Relaxed structures from a DFT study of interstitial As in ZrO2 (Pca21)

They can include metastable forms and reference structures, such as a clean host or a free molecule. Learned potentials proposed many of the starting structures, and made any amorphous part.

A periodic cell (AsO64Zr32, charge +3), relaxed in r2SCAN:
97
Lattice="10.5722 0 0 5.2861 -10.1442 0 5.2861 0 -10.1948" pbc="T T T"
Zr 13.377 -1.202 -10.178
Zr 8.077 -1.122 -10.172
Zr 13.375 -6.273 -10.131
Zr 15.972 -3.849 -10.121
As 8.134 -6.149 -9.292
O 14.637 -9.938 -8.93
O 19.877 -9.885 -8.923
O 14.695 -4.904 -8.859
O 11.954 -0.207 -8.932
O 6.689 -0.149 -8.917
O 12.046 -5.245 -8.801
O 9.39 -4.948 -8.841
O 17.367 -5.17 -8.698
O 16.681 -7.864 -8.467
O 11.27 -7.904 -8.417
O 11.262 -2.897 -8.378
O 8.643 -2.16 -8.389
O 13.947 -2.173 -8.383
O 13.96 -7.281 -8.346
O 6.013 -2.838 -8.323
O 8.651 -7.151 -7.968
Zr 10.419 -1.177 -7.694
Zr 13.053 -8.956 -7.642
Zr 18.287 -9.036 -7.633
Zr 15.691 -6.273 -7.564
Zr 13.086 -3.841 -7.602
Zr 5.131 -1.13 -7.648
Zr 10.606 -6.26 -7.46
Zr 7.789 -3.713 -7.455
O 9.178 -9.911 -6.368
O 14.463 -9.95 -6.394
O 6.527 -0.161 -6.371
O 11.812 -0.192 -6.399
O 6.484 -5.245 -6.261
O 9.181 -4.859 -6.331
O 14.418 -4.883 -6.334
O 11.837 -5.221 -6.176
O 12.478 -7.906 -5.864
O 4.575 -2.188 -5.854
O 9.808 -2.224 -5.906
O 7.205 -7.968 -5.836
O 15.136 -7.3 -5.825
O 12.475 -2.826 -5.835
O 9.932 -7.217 -5.683
O 7.195 -2.851 -5.73
Zr 10.742 -8.952 -5.066
Zr 16.046 -8.978 -5.113
Zr 8.103 -6.26 -5.128
Zr 13.434 -6.26 -5.056
Zr 10.716 -3.805 -5.078
Zr 8.121 -1.151 -5.144
Zr 13.41 -1.156 -5.141
Zr 5.42 -3.882 -5.035
O 14.645 -10.007 -3.855
O 6.648 -0.293 -3.873
O 9.353 -9.953 -3.81
O 6.866 -5.237 -3.758
O 14.82 -5.088 -3.846
O 9.425 -4.865 -3.799
O 12.001 -0.234 -3.83
O 12.247 -5.396 -3.489
O 3.398 -2.218 -3.386
O 6.06 -7.992 -3.345
O 13.996 -7.449 -3.257
O 8.629 -7.289 -3.292
O 11.296 -2.894 -3.28
O 8.657 -2.172 -3.305
O 11.375 -7.958 -3.175
O 5.982 -2.939 -3.196
Zr 13.034 -9.281 -2.608
Zr 7.783 -9.004 -2.564
Zr 5.408 -6.272 -2.572
Zr 5.101 -1.232 -2.557
Zr 10.254 -6.266 -2.545
Zr 7.817 -3.832 -2.504
Zr 10.433 -1.189 -2.546
Zr 13.052 -3.665 -2.428
Zr 13.186 -6.526 -1.631
O 3.871 -4.876 -1.36
O 9.159 -9.981 -1.271
O 14.451 -10.039 -1.289
O 6.506 -0.311 -1.293
O 1.223 -0.173 -1.274
O 6.52 -5.257 -1.184
O 11.642 -5.227 -1.167
O 9.092 -4.917 -1.226
O 4.547 -7.314 -0.883
O 12.528 -8.176 -0.794
O 7.186 -7.915 -0.78
O 4.48 -2.257 -0.776
O 9.819 -2.246 -0.766
O 9.831 -7.299 -0.732
O 7.194 -2.889 -0.679
O 1.87 -2.822 -0.694
Zr 10.731 -8.976 -0.034
Zr 5.429 -8.922 -0.041
Zr 5.451 -3.881 -0.007

A periodic cell (AsO64Zr32, charge +2, atomic moments summing to 0.7 μB), relaxed in r2SCAN:
97
Lattice="10.5722 0 0 5.2861 -10.1442 0 5.2861 0 -10.1948" pbc="T T T"
Zr 8.101 -1.176 -10.174
O 11.91 -5.233 -8.967
O 17.263 -5.212 -8.961
O 14.601 -4.712 -8.981
O 14.725 -9.979 -8.905
O 19.845 -9.919 -8.925
O 9.295 -4.839 -8.939
O 6.465 -0.262 -8.946
O 11.982 -0.131 -8.907
O 11.112 -7.851 -8.607
O 8.502 -7.209 -8.355
O 11.257 -2.915 -8.404
O 16.325 -7.927 -8.304
O 13.8 -6.885 -8.312
O 5.957 -2.935 -8.315
O 13.812 -2.17 -8.344
O 8.604 -2.132 -8.342
Zr 10.326 -6.169 -7.672
Zr 15.755 -5.949 -7.729
Zr 13.011 -3.941 -7.672
Zr 4.958 -1.287 -7.659
As 11.968 -9.134 -7.639
Zr 18.34 -8.963 -7.615
Zr 7.775 -3.836 -7.636
Zr 10.464 -1.292 -7.604
Zr 14.422 -8.518 -7.446
O 9.11 -9.994 -6.359
O 6.531 -5.257 -6.373
O 11.787 -5.297 -6.396
O 9.15 -4.902 -6.381
O 14.463 -4.887 -6.39
O 6.457 -0.43 -6.283
O 11.801 -0.213 -6.34
O 14.542 -10.077 -6.215
O 9.874 -7.297 -5.881
O 15.188 -7.34 -5.916
O 7.236 -7.99 -5.764
O 7.247 -2.949 -5.762
O 12.475 -2.912 -5.846
O 9.853 -2.285 -5.84
O 4.523 -2.248 -5.813
O 12.576 -8.018 -5.75
Zr 10.716 -8.986 -5.072
Zr 8.108 -6.282 -5.102
Zr 13.36 -6.265 -5.107
Zr 5.459 -3.892 -5.08
Zr 10.737 -3.938 -5.092
Zr 13.37 -1.234 -5.093
Zr 8.102 -1.248 -5.046
Zr 16.127 -9.033 -4.936
O 9.37 -9.988 -3.808
O 6.7 -5.3 -3.833
O 12.003 -5.296 -3.832
O 9.355 -4.923 -3.831
O 14.625 -4.903 -3.843
O 6.729 -0.2 -3.802
O 12.03 -0.216 -3.78
O 14.672 -10.002 -3.75
O 11.272 -7.977 -3.253
O 8.658 -7.286 -3.287
O 13.956 -7.292 -3.338
O 5.992 -2.904 -3.272
O 11.281 -2.918 -3.266
O 3.357 -2.212 -3.268
O 6.015 -7.98 -3.208
O 8.654 -2.231 -3.248
Zr 13.06 -8.964 -2.585
Zr 5.108 -6.247 -2.574
Zr 7.763 -3.922 -2.567
Zr 13.058 -3.9 -2.569
Zr 5.126 -1.211 -2.553
Zr 7.807 -8.961 -2.514
Zr 10.407 -6.269 -2.543
Zr 10.417 -1.24 -2.515
O 14.399 -9.971 -1.279
O 6.498 -5.27 -1.3
O 11.802 -5.258 -1.29
O 3.871 -4.872 -1.294
O 9.153 -4.882 -1.299
O 1.232 -0.201 -1.273
O 6.512 -0.21 -1.283
O 9.168 -9.947 -1.244
O 4.508 -7.26 -0.794
O 7.198 -7.961 -0.728
O 12.483 -7.951 -0.728
O 9.83 -7.259 -0.697
O 1.934 -2.851 -0.723
O 7.2 -2.89 -0.743
O 4.551 -2.166 -0.71
O 9.848 -2.149 -0.674
Zr 5.345 -8.989 -0.153
Zr 10.761 -8.98 -0.086
Zr 5.436 -3.893 -0.053
Zr 10.74 -3.852 -0.064
Zr 8.038 -6.235 -0.049
Zr 13.36 -6.242 -0.032
Zr 8.03 -1.171 -0.002

A periodic cell (AsO64Zr32, charge +1), relaxed in r2SCAN:
97
Lattice="10.5722 0 0 5.2861 -10.1442 0 5.2861 0 -10.1948" pbc="T T T"
Zr 18.626 -6.274 -10.151
Zr 10.717 -3.855 -10.148
O 19.942 -9.97 -8.95
O 14.626 -9.948 -8.946
O 12.01 -5.267 -8.898
O 17.264 -5.257 -8.918
O 9.349 -4.894 -8.895
O 14.623 -4.859 -8.924
O 6.711 -0.183 -8.943
O 11.972 -0.2 -8.945
O 11.317 -7.954 -8.406
O 16.62 -7.938 -8.423
O 8.653 -7.271 -8.356
O 13.942 -7.268 -8.403
O 6 -2.892 -8.384
O 8.635 -2.22 -8.405
O 13.926 -2.193 -8.367
O 11.296 -2.938 -8.317
Zr 15.692 -6.244 -7.782
Zr 13.068 -8.96 -7.671
Zr 18.383 -8.991 -7.66
Zr 10.442 -6.249 -7.672
Zr 5.145 -1.185 -7.682
Zr 10.385 -1.239 -7.734
Zr 7.76 -3.896 -7.639
Zr 13.087 -3.909 -7.613
O 9.233 -10.021 -6.41
O 14.463 -10.038 -6.426
O 6.449 -5.253 -6.401
O 11.799 -5.286 -6.355
O 9.179 -4.872 -6.373
O 11.867 -0.417 -6.449
O 6.551 -0.203 -6.396
O 14.447 -5.013 -6.339
O 15.264 -7.522 -5.946
O 9.927 -7.302 -5.874
O 7.366 -8.268 -5.824
O 12.584 -7.96 -5.823
O 7.219 -2.898 -5.837
O 4.596 -2.23 -5.847
O 9.883 -2.186 -5.823
O 12.581 -2.966 -5.749
Zr 16.073 -9.348 -5.213
Zr 10.773 -8.995 -5.131
Zr 8.273 -6.292 -5.08
Zr 10.747 -3.891 -5.111
Zr 8.075 -1.222 -5.122
Zr 13.444 -1.224 -5.122
Zr 13.344 -6.24 -5.031
Zr 5.444 -3.845 -5.02
As 16.398 -6.641 -4.75
O 14.643 -9.982 -3.852
O 9.363 -9.933 -3.856
O 12.002 -5.26 -3.804
O 6.878 -5.056 -3.756
O 9.446 -4.92 -3.811
O 6.722 -0.176 -3.844
O 11.994 -0.239 -3.843
O 14.538 -4.653 -3.697
O 5.9 -7.963 -3.323
O 11.285 -7.95 -3.307
O 8.65 -7.27 -3.26
O 11.258 -2.876 -3.271
O 6.002 -2.798 -3.261
O 8.647 -2.174 -3.298
O 13.881 -7.202 -3.227
O 3.327 -2.094 -3.22
Zr 7.78 -8.973 -2.59
Zr 13.05 -8.954 -2.571
Zr 10.45 -6.262 -2.518
Zr 7.816 -3.805 -2.474
Zr 13.003 -3.817 -2.536
Zr 10.4 -1.19 -2.538
Zr 5.122 -1.142 -2.55
Zr 4.976 -6.12 -2.404
O 9.138 -9.91 -1.294
O 14.438 -9.935 -1.291
O 11.771 -5.225 -1.254
O 9.133 -4.889 -1.258
O 1.219 -0.164 -1.301
O 6.514 -0.16 -1.292
O 6.461 -5.213 -1.229
O 3.797 -4.849 -1.193
O 7.188 -7.922 -0.808
O 12.485 -7.931 -0.771
O 9.825 -2.197 -0.758
O 4.536 -7.249 -0.688
O 9.86 -7.238 -0.691
O 7.199 -2.852 -0.678
O 1.896 -2.834 -0.712
O 4.585 -2.148 -0.695
Zr 5.457 -8.955 -0.022
Zr 10.74 -8.949 -0.014
Zr 8.059 -6.253 -0.026
Zr 10.726 -3.86 -0.005
Zr 2.801 -1.158 -0.031
Zr 8.086 -1.156 -0.001

A periodic cell (AsO64Zr32, atomic moments summing to 0.7 μB), relaxed in r2SCAN:
97
Lattice="10.5722 0 0 5.2861 -10.1442 0 5.2861 0 -10.1948" pbc="T T T"
Zr 18.593 -6.331 -10.151
Zr 16.006 -3.891 -10.193
Zr 8.07 -1.149 -10.176
O 9.908 -2.162 -9.988
Zr 10.836 -4.061 -9.913
O 19.887 -9.975 -8.992
O 14.579 -9.892 -8.975
O 6.674 -0.205 -8.982
O 11.955 -0.228 -9.006
O 17.269 -5.269 -8.901
O 14.655 -4.904 -8.915
O 12.061 -5.358 -8.828
O 9.325 -4.926 -8.834
O 16.581 -7.957 -8.446
O 13.94 -7.265 -8.358
O 5.954 -2.917 -8.36
O 13.894 -2.182 -8.386
O 11.243 -8.007 -8.322
O 8.642 -7.298 -8.334
O 11.302 -3.046 -8.097
O 8.435 -2.045 -8.043
Zr 10.352 -1.254 -7.766
Zr 13.062 -8.973 -7.706
Zr 18.306 -8.999 -7.703
Zr 15.705 -6.285 -7.661
Zr 5.11 -1.183 -7.708
Zr 10.399 -6.301 -7.584
Zr 7.735 -3.895 -7.603
Zr 13.12 -3.893 -7.587
O 9.179 -9.929 -6.476
O 6.527 -0.194 -6.461
O 11.772 -0.205 -6.47
O 14.465 -9.931 -6.43
O 6.489 -5.264 -6.35
O 11.801 -5.29 -6.329
O 9.124 -4.875 -6.323
O 14.465 -4.891 -6.34
O 12.508 -7.922 -5.865
O 4.576 -2.159 -5.882
O 7.212 -7.953 -5.849
O 15.148 -7.255 -5.832
O 9.837 -7.195 -5.764
O 7.201 -2.925 -5.755
O 12.556 -2.943 -5.75
O 9.914 -2.16 -5.78
Zr 10.763 -8.895 -5.268
Zr 16.006 -8.979 -5.168
Zr 8.127 -1.203 -5.211
Zr 13.328 -1.158 -5.199
Zr 8.033 -6.235 -5.057
Zr 13.384 -6.241 -5.096
Zr 5.419 -3.865 -5.122
Zr 10.741 -3.897 -5.108
O 9.178 -9.695 -4.024
O 6.765 -0.082 -4.006
O 14.622 -9.952 -3.881
O 11.921 -0.171 -3.892
O 11.982 -5.299 -3.804
O 6.67 -5.17 -3.773
O 9.343 -4.861 -3.802
O 14.63 -4.829 -3.781
O 5.984 -2.708 -3.361
O 3.28 -2.038 -3.441
O 11.214 -8.025 -3.273
O 5.96 -7.923 -3.288
O 13.915 -7.249 -3.302
O 11.265 -2.905 -3.251
O 8.602 -2.176 -3.273
O 8.556 -7.171 -3.197
Zr 5.124 -0.694 -2.888
Zr 7.678 -8.926 -2.601
Zr 13.093 -8.943 -2.618
Zr 10.403 -6.262 -2.565
Zr 10.396 -1.179 -2.613
Zr 5.093 -6.233 -2.488
Zr 7.797 -3.884 -2.514
Zr 13.02 -3.87 -2.545
As 4.88 -2.807 -1.743
O 9.171 -9.981 -1.364
O 6.513 -0.189 -1.393
O 14.442 -9.961 -1.339
O 11.726 -5.238 -1.267
O 9.147 -4.884 -1.265
O 1.22 -0.2 -1.337
O 6.546 -5.377 -1.203
O 3.705 -5.112 -1.238
O 12.501 -7.991 -0.773
O 7.243 -8.029 -0.678
O 4.577 -7.317 -0.703
O 9.877 -7.276 -0.73
O 2.003 -2.882 -0.695
O 9.894 -2.18 -0.741
O 7.29 -2.947 -0.627
Zr 10.733 -8.998 -0.064
Zr 8.096 -1.187 -0.065
Zr 5.433 -8.992 -0.039
Zr 8.123 -6.302 -0.019

A periodic cell (AsO64Zr32, atomic moments summing to 0.8 μB), relaxed in r2SCAN:
97
Lattice="10.5722 0 0 5.2861 -10.1442 0 5.2861 0 -10.1948" pbc="T T T"
Zr 16.029 -8.977 -10.187
Zr 10.697 -8.982 -10.149
O 11.861 -5.518 -9.078
O 14.649 -4.986 -9.056
O 17.248 -5.284 -8.965
O 9.273 -4.939 -8.991
O 19.895 -10.072 -8.871
O 14.632 -9.949 -8.905
O 12 -0.257 -8.909
O 6.708 -0.218 -8.897
O 11.143 -3.12 -8.525
O 13.912 -2.42 -8.548
O 16.566 -7.993 -8.372
O 8.615 -7.315 -8.376
O 13.89 -7.242 -8.379
O 8.602 -2.194 -8.357
O 11.213 -8.047 -8.294
O 5.943 -2.903 -8.347
Zr 13.013 -4.33 -7.912
Zr 13.06 -8.969 -7.659
Zr 10.328 -6.296 -7.682
Zr 15.722 -6.289 -7.702
Zr 7.75 -3.92 -7.697
Zr 10.348 -1.241 -7.664
Zr 18.336 -8.999 -7.583
Zr 5.177 -1.175 -7.579
As 12.868 -1.973 -7.098
O 14.434 -4.874 -6.466
O 14.395 -9.982 -6.366
O 6.51 -5.269 -6.424
O 11.81 -5.218 -6.435
O 9.145 -4.885 -6.431
O 6.534 -0.193 -6.359
O 9.246 -9.783 -6.273
O 11.677 -0.045 -6.307
O 15.155 -7.236 -5.855
O 7.229 -7.919 -5.805
O 12.53 -7.938 -5.825
O 9.908 -7.176 -5.763
O 7.265 -2.906 -5.831
O 9.929 -2.197 -5.808
O 4.695 -2.116 -5.701
Zr 10.78 -8.915 -5.096
Zr 15.982 -8.909 -5.06
Zr 8.094 -6.235 -5.128
Zr 13.388 -6.226 -5.141
Zr 5.465 -3.899 -5.147
Zr 10.752 -3.893 -5.064
Zr 8.092 -1.189 -5.094
O 12.601 -2.95 -4.942
Zr 13.52 -1.082 -4.836
O 6.689 -5.254 -3.88
O 11.951 -5.342 -3.855
O 9.332 -4.868 -3.873
O 14.621 -4.864 -3.892
O 14.648 -9.955 -3.811
O 6.743 -0.17 -3.817
O 9.431 -9.897 -3.722
O 12.002 -0.172 -3.74
O 13.946 -7.263 -3.332
O 5.981 -2.901 -3.288
O 8.611 -2.155 -3.258
O 11.302 -7.955 -3.243
O 6.008 -7.942 -3.241
O 8.615 -7.227 -3.229
O 11.1 -3.017 -2.987
O 3.388 -2.062 -2.997
Zr 13.001 -3.839 -2.664
Zr 13.07 -8.931 -2.567
Zr 5.112 -6.237 -2.593
Zr 10.421 -6.241 -2.597
Zr 7.766 -3.893 -2.605
Zr 7.775 -8.94 -2.496
Zr 5.2 -1.195 -2.487
Zr 10.406 -1.176 -2.521
O 6.546 -5.298 -1.361
O 3.843 -4.884 -1.366
O 14.443 -9.94 -1.266
O 11.814 -5.281 -1.315
O 9.174 -4.879 -1.339
O 6.545 -0.174 -1.259
O 9.169 -9.935 -1.228
O 1.208 -0.204 -1.225
O 9.877 -7.291 -0.752
O 7.205 -2.891 -0.803
O 7.205 -8.023 -0.669
O 12.515 -7.975 -0.722
O 4.579 -7.267 -0.74
O 1.967 -2.92 -0.679
O 9.851 -2.157 -0.685
O 4.625 -2.143 -0.648
Zr 8.124 -6.32 -0.138
Zr 13.362 -6.247 -0.064
Zr 5.396 -3.931 -0.101
Zr 10.755 -3.879 -0.081
Zr 8.078 -1.187 -0.097
Zr 2.809 -1.189 -0.017

A periodic cell (AsO64Zr32, charge -1), relaxed in r2SCAN:
97
Lattice="10.5722 0 0 5.2861 -10.1442 0 5.2861 0 -10.1948" pbc="T T T"
Zr 18.661 -6.257 -10.167
Zr 13.379 -6.229 -10.181
Zr 10.769 -3.857 -10.156
O 19.911 -9.945 -9.077
O 6.743 -0.088 -8.966
O 14.645 -9.954 -8.94
O 12.059 -5.213 -8.9
O 17.288 -5.217 -8.911
O 9.372 -4.859 -8.901
O 14.703 -4.843 -8.898
O 11.987 -0.175 -8.917
O 6.204 -2.694 -8.65
O 13.928 -2.122 -8.512
O 11.328 -7.888 -8.428
O 16.564 -7.938 -8.374
O 8.629 -7.221 -8.359
O 13.966 -7.249 -8.407
O 11.335 -2.876 -8.322
O 8.703 -2.164 -8.32
Zr 5.149 -1.096 -7.791
Zr 13.105 -8.957 -7.689
Zr 10.426 -6.255 -7.651
Zr 7.747 -3.841 -7.657
Zr 10.455 -1.165 -7.675
Zr 18.366 -8.954 -7.644
Zr 15.7 -6.248 -7.636
Zr 13.19 -3.836 -7.645
O 9.492 -9.432 -6.72
O 15.325 -2.922 -6.661
O 6.716 -0.222 -6.476
O 14.55 -9.909 -6.408
O 6.542 -5.289 -6.372
O 11.767 -5.32 -6.382
O 14.346 -5.089 -6.376
O 9.141 -4.841 -6.384
O 11.883 -0.215 -6.305
O 7.229 -7.951 -5.817
O 12.509 -7.988 -5.845
O 15.142 -7.26 -5.791
O 12.511 -3.068 -5.837
O 9.961 -2.133 -5.78
O 9.919 -7.12 -5.691
O 7.287 -2.914 -5.747
As 4.512 -1.617 -5.357
Zr 10.741 -9.002 -5.173
Zr 10.676 -3.984 -5.169
Zr 8.127 -1.137 -5.152
Zr 16.007 -8.902 -5.115
Zr 8.117 -6.265 -5.108
Zr 13.308 -6.281 -5.094
Zr 5.532 -3.986 -5.013
Zr 12.671 -1.462 -4.697
O 9.21 -9.916 -3.872
O 14.537 -9.882 -3.868
O 6.731 -5.272 -3.796
O 11.931 -5.226 -3.821
O 9.339 -4.832 -3.796
O 14.602 -4.844 -3.81
O 6.676 -0.179 -3.846
O 11.755 -0.017 -3.669
O 11.362 -2.708 -3.462
O 5.974 -7.859 -3.272
O 11.251 -7.941 -3.281
O 8.604 -2.152 -3.268
O 8.608 -7.211 -3.238
O 13.882 -7.205 -3.23
O 5.958 -2.988 -3.071
O 3.198 -2.107 -2.931
Zr 12.994 -8.924 -2.589
Zr 10.384 -6.258 -2.562
Zr 5.079 -1.189 -2.573
Zr 7.763 -8.912 -2.535
Zr 5.111 -6.219 -2.524
Zr 13.049 -3.95 -2.502
Zr 7.77 -3.869 -2.51
Zr 10.279 -1.106 -2.525
O 9.13 -9.944 -1.278
O 14.405 -9.912 -1.342
O 11.78 -5.263 -1.277
O 9.143 -4.884 -1.253
O 6.47 -0.17 -1.299
O 6.502 -5.257 -1.242
O 3.856 -4.863 -1.237
O 1.197 -0.19 -1.24
O 1.935 -2.916 -0.771
O 9.836 -2.193 -0.811
O 7.237 -7.919 -0.742
O 12.506 -7.947 -0.709
O 9.868 -7.256 -0.74
O 4.575 -7.224 -0.711
O 7.245 -2.889 -0.685
O 4.611 -2.145 -0.625
Zr 8.059 -1.14 -0.052
Zr 5.47 -8.917 -0.026
Zr 10.717 -8.946 -0.007
Zr 10.756 -3.852 -0.016
Zr 2.782 -1.216 -0.02

A periodic cell (AsO64Zr32, charge -1), relaxed in r2SCAN:
97
Lattice="10.5722 0 0 5.2861 -10.1442 0 5.2861 0 -10.1948" pbc="T T T"
Zr 18.646 -6.301 -10.184
Zr 10.642 -3.81 -10.133
Zr 13.584 -6.28 -9.828
O 12.441 -8.052 -9.722
O 14.616 -9.966 -9.005
O 19.905 -9.959 -8.994
O 6.637 -0.312 -8.97
O 11.975 -0.217 -8.99
O 12.008 -5.273 -8.894
O 17.319 -5.277 -8.911
O 9.354 -4.915 -8.897
O 14.746 -4.858 -8.796
O 8.688 -2.237 -8.476
O 16.572 -8.006 -8.37
O 6.022 -2.916 -8.357
O 13.918 -2.189 -8.357
O 8.638 -7.264 -8.334
O 11.304 -2.89 -8.303
O 14.009 -7.198 -7.99
Zr 12.969 -8.954 -7.724
Zr 18.343 -8.997 -7.706
Zr 7.791 -3.887 -7.675
Zr 5.135 -1.207 -7.705
Zr 10.392 -1.178 -7.69
O 11.049 -8.197 -7.648
Zr 10.389 -6.277 -7.573
Zr 13.068 -3.894 -7.615
Zr 15.814 -6.291 -7.549
O 9.173 -9.991 -6.466
O 14.429 -9.988 -6.471
O 11.84 -0.246 -6.472
O 6.568 -5.257 -6.353
O 9.169 -4.894 -6.362
O 6.564 -0.29 -6.427
O 11.812 -5.317 -6.341
O 14.47 -4.875 -6.328
O 7.245 -7.992 -5.89
O 7.245 -2.923 -5.851
O 4.586 -2.233 -5.865
O 12.502 -2.978 -5.778
O 9.871 -2.217 -5.836
O 15.254 -7.189 -5.693
O 12.648 -8.064 -5.631
O 9.856 -7.164 -5.629
Zr 10.785 -8.932 -5.271
Zr 15.981 -9.015 -5.201
Zr 13.408 -1.266 -5.24
Zr 8.07 -1.201 -5.152
Zr 8.051 -6.267 -5.116
Zr 13.414 -6.264 -5.083
Zr 5.464 -3.916 -5.09
Zr 10.704 -3.942 -5.063
O 9.383 -10.014 -4.011
O 11.848 -0.452 -4.001
O 14.564 -10.006 -3.907
O 6.672 -0.186 -3.9
O 6.693 -5.285 -3.826
O 11.978 -5.312 -3.802
O 9.311 -4.956 -3.761
O 14.616 -4.835 -3.801
O 16.467 -8.179 -3.463
O 6.011 -2.841 -3.359
O 8.53 -7.364 -3.292
O 8.598 -2.225 -3.263
O 3.298 -2.141 -3.28
O 11.198 -7.988 -3.22
O 13.891 -7.248 -3.22
O 11.212 -2.986 -3.221
Zr 7.752 -9.373 -2.852
Zr 5.148 -1.186 -2.654
Zr 13.026 -8.976 -2.642
Zr 13.043 -3.908 -2.558
Zr 10.329 -1.238 -2.623
Zr 5.092 -6.296 -2.522
Zr 10.408 -6.275 -2.495
Zr 7.721 -3.929 -2.462
As 7.402 -7.212 -1.736
O 14.446 -9.964 -1.369
O 9.157 -9.945 -1.383
O 6.173 -4.852 -1.389
O 1.252 -0.181 -1.361
O 6.521 -0.217 -1.354
O 11.751 -5.273 -1.266
O 3.716 -4.957 -1.248
O 9.15 -4.807 -1.16
O 4.568 -2.166 -0.802
O 12.571 -8.024 -0.727
O 1.938 -2.884 -0.727
O 7.234 -2.837 -0.663
O 9.902 -2.141 -0.701
O 4.656 -7.279 -0.641
O 10.018 -7.22 -0.547
Zr 10.763 -9.011 -0.061
Zr 2.818 -1.167 -0.071
Zr 8.095 -1.17 -0.062
Zr 5.442 -9.06 -0.028
Zr 10.747 -3.876 -0.01

A periodic cell (AsO64Zr32, charge -3), relaxed in r2SCAN:
97
Lattice="10.5722 0 0 5.2861 -10.1442 0 5.2861 0 -10.1948" pbc="T T T"
O 11.991 -0.247 -9.08
O 19.995 -10.02 -8.994
O 12.04 -5.289 -8.967
O 17.317 -5.3 -8.959
O 14.668 -4.903 -8.958
O 14.689 -9.97 -8.898
O 9.372 -4.929 -8.935
O 6.768 -0.2 -8.931
O 13.956 -7.298 -8.661
O 16.655 -7.986 -8.468
O 8.699 -7.318 -8.36
O 6.02 -2.947 -8.369
O 8.658 -2.234 -8.383
O 13.974 -2.218 -8.411
O 11.364 -7.997 -8.289
O 11.301 -2.961 -8.345
Zr 18.385 -9.113 -7.838
Zr 15.701 -6.32 -7.762
Zr 10.458 -6.299 -7.66
Zr 7.792 -3.929 -7.698
Zr 13.101 -3.909 -7.671
Zr 5.226 -1.192 -7.673
Zr 10.442 -1.222 -7.635
Zr 13.225 -8.852 -7.547
O 12.078 -0.598 -6.668
O 9.356 -9.988 -6.493
O 14.727 -7.638 -6.482
O 6.583 -5.324 -6.428
O 11.9 -5.315 -6.423
O 14.528 -4.938 -6.425
O 9.261 -4.821 -6.421
O 6.612 -0.215 -6.399
O 14.492 -10.085 -6.326
O 9.983 -7.155 -5.755
O 7.244 -2.962 -5.836
O 12.612 -2.995 -5.75
O 4.624 -2.225 -5.817
O 9.904 -2.237 -5.786
O 12.518 -8.009 -5.642
As 7.353 -8.344 -5.452
Zr 13.387 -1.105 -5.16
Zr 10.739 -8.985 -5.146
Zr 13.48 -6.231 -5.059
Zr 8.188 -6.035 -5.069
Zr 5.447 -3.984 -5.117
Zr 10.845 -3.912 -5.139
Zr 8.082 -1.247 -5.129
Zr 15.563 -8.612 -4.845
O 15.559 -6.571 -4.63
O 9.354 -9.986 -3.854
O 6.64 -0.25 -3.878
O 14.472 -10 -3.776
O 12.005 -5.323 -3.846
O 6.793 -5.146 -3.802
O 9.414 -4.835 -3.828
O 14.516 -4.658 -3.771
O 11.85 -0.386 -3.834
O 5.99 -2.886 -3.272
O 8.627 -2.191 -3.267
O 11.192 -8.046 -3.216
O 13.803 -7.296 -3.163
O 11.249 -2.971 -3.224
O 3.289 -2.113 -3.19
O 8.584 -7.12 -3.069
O 5.791 -8.177 -2.841
Zr 7.708 -8.972 -2.68
Zr 12.965 -9.042 -2.551
Zr 10.44 -6.276 -2.573
Zr 5.091 -6.234 -2.575
Zr 5.09 -1.217 -2.595
Zr 10.423 -1.191 -2.594
Zr 7.795 -3.854 -2.531
Zr 13.031 -3.856 -2.549
O 14.461 -9.978 -1.288
O 9.148 -9.932 -1.302
O 6.505 -5.264 -1.31
O 11.824 -5.281 -1.288
O 3.872 -4.921 -1.276
O 9.198 -4.849 -1.3
O 1.266 -0.254 -1.284
O 6.5 -0.234 -1.337
O 7.278 -8.009 -0.718
O 12.541 -8.032 -0.704
O 9.963 -7.217 -0.731
O 1.975 -2.908 -0.664
O 7.239 -2.918 -0.702
O 4.611 -2.201 -0.703
O 9.905 -2.224 -0.744
O 4.621 -7.239 -0.617
Zr 5.541 -8.972 -0.06
Zr 10.715 -8.988 -0.059
Zr 8.115 -6.272 -0.131
Zr 8.152 -1.225 -0.05
Zr 13.412 -6.324 -0.013
Zr 5.454 -3.921 -0.001
Zr 10.774 -3.916 -0.029
Zr 2.831 -1.163 -0.011
